Relaxed structures: HfNiGeSi

Biaxial strain was applied to HfNiGeSi in the (010) plane. Positive strain is tensile. Indices refer to the conventional cell of the ordered crystal (Pmn21). The atoms and the rest of the lattice relaxed, so that the only stress is the imposed one.

HfNiGeSi (Pmn21), relaxed in PBEsol (VASP):
{"group": "Pmn2_1", "cell": {"a": 3.879, "b": 5.713, "c": 5.289}, "sites": [["Ge", "2a", 0, 0.2956, 0.148], ["Hf", "2a", 0, 0.3762, 0.6436], ["Ni", "2a", 0, 0.89, 0.8359], ["Si", "2a", 0, 0.8874, 0.3725]]}

HfNiGeSi (Pmn21), -2.4% biaxial strain in the (010) plane, relaxed in PBEsol (VASP):
{"group": "Pmn2_1", "cell": {"a": 3.786, "b": 5.844, "c": 5.162}, "sites": [["Ge", "2a", 0, 0.2822, 0.1465], ["Hf", "2a", 0, 0.3912, 0.6402], ["Ni", "2a", 0, 0.8965, 0.8555], ["Si", "2a", 0, 0.8765, 0.3578]]}

HfNiGeSi (Pmn21), -1.2% biaxial strain in the (010) plane, relaxed in PBEsol (VASP):
{"group": "Pmn2_1", "cell": {"a": 3.832, "b": 5.781, "c": 5.226}, "sites": [["Ge", "2a", 0, 0.2916, 0.1475], ["Hf", "2a", 0, 0.3809, 0.6426], ["Ni", "2a", 0, 0.8919, 0.8423], ["Si", "2a", 0, 0.8845, 0.3676]]}

HfNiGeSi (Pmn21), +1.2% biaxial strain in the (010) plane, relaxed in PBEsol (VASP):
{"group": "Pmn2_1", "cell": {"a": 3.926, "b": 5.644, "c": 5.353}, "sites": [["Ge", "2a", 0, 0.2977, 0.1483], ["Hf", "2a", 0, 0.3734, 0.6442], ["Ni", "2a", 0, 0.8892, 0.8313], ["Si", "2a", 0, 0.8886, 0.3762]]}

HfNiGeSi (Pmn21), +2.4% biaxial strain in the (010) plane, relaxed in PBEsol (VASP):
{"group": "Pmn2_1", "cell": {"a": 3.972, "b": 5.572, "c": 5.416}, "sites": [["Ge", "2a", 0, 0.2984, 0.1481], ["Hf", "2a", 0, 0.3717, 0.644], ["Ni", "2a", 0, 0.8889, 0.828], ["Si", "2a", 0, 0.8884, 0.3798]]}

HfNiGeSi (Pmn21), +2.4% biaxial strain in the (010) plane, other dimensions held, relaxed in PBEsol (VASP):
{"group": "Pmn2_1", "cell": {"a": 3.972, "b": 5.712, "c": 5.416}, "sites": [["Ge", "2a", 0, 0.3068, 0.1523], ["Hf", "2a", 0, 0.3658, 0.6485], ["Ni", "2a", 0, 0.885, 0.8207], ["Si", "2a", 0, 0.8971, 0.3784]]}
